Computed properties of CsMg2Sn2As3 (Pmmm)

CsMg2Sn2As3 was derived from CsMg2Cd2As3 (Pmmm) by replacing Cd by Sn.

How was it computed?
Structure relaxed by r2SCAN in the program VASP. Relaxed separately: PBEsol (VASP) and the machine-learned potential PET-MAD-S 1.6.

Computing times, on virtual CPUs of a shared AMD EPYC server
Method | k-points | One run
r2SCAN (VASP) | 9×9×4 | 4.1 min on 2 CPUs
PBEsol (VASP) | 9×9×4 | 3 min on 1 CPU
revTPSS (VASP) | 9×9×4 | 7.2 min on 2 CPUs
TASK (VASP) | 9×9×4 | 3.4 min on 2 CPUs
HSE06 (VASP) | 8×8×4 | 22 min on 16 CPUs
PET-MAD-S 1.6 | n/a | under 1 s on 1 CPU
One run is the wall time to compute the 8-atom cell from scratch, at fixed geometry with those k-points, plus any analysis of its bands, orbitals and charges, which differs between methods. HSE06 (VASP) takes its exact exchange from every second k-point along each axis.

A machine-learned potential finds that this structure, once disturbed, distorts and gains at least 17 meV per atom. The density of states is a broadened average over interpolated bands, and can be 20% or more from the value at the Fermi level itself.

Where are the atoms?
The crystal is orthorhombic (Pmmm). Its primitive cell in extended XYZ format, in Å:
8
Lattice="4.7823 0 0 0 4.5311 0 0 0 11.0068" pbc="T T T"
Mg 2.391 0 3.722
Mg 2.391 0 7.285
As 0 0 5.503
As 2.391 2.266 2.28
As 2.391 2.266 8.727
Sn 0 2.266 3.652
Sn 0 2.266 7.355
Cs 0 0 0

What does the calculation predict?
Method | Formation energy (eV/atom) | Volume per atom (Å³) | Density of states at E_F (states/eV per atom)
r2SCAN | −0.364 | 29.81 | 0.16
PBEsol | −0.311 | 28.85 | 0.18
PET-MAD-S 1.6 | −0.339 | 30.08 | n/a

It has no band gap in r2SCAN, and the states at the Fermi level are mainly Sn p and As p. It has none in HSE06 either.

What is known of its stability?
At 0 K, PET-MAD-S 1.6 finds a vibration that is very soft or unstable.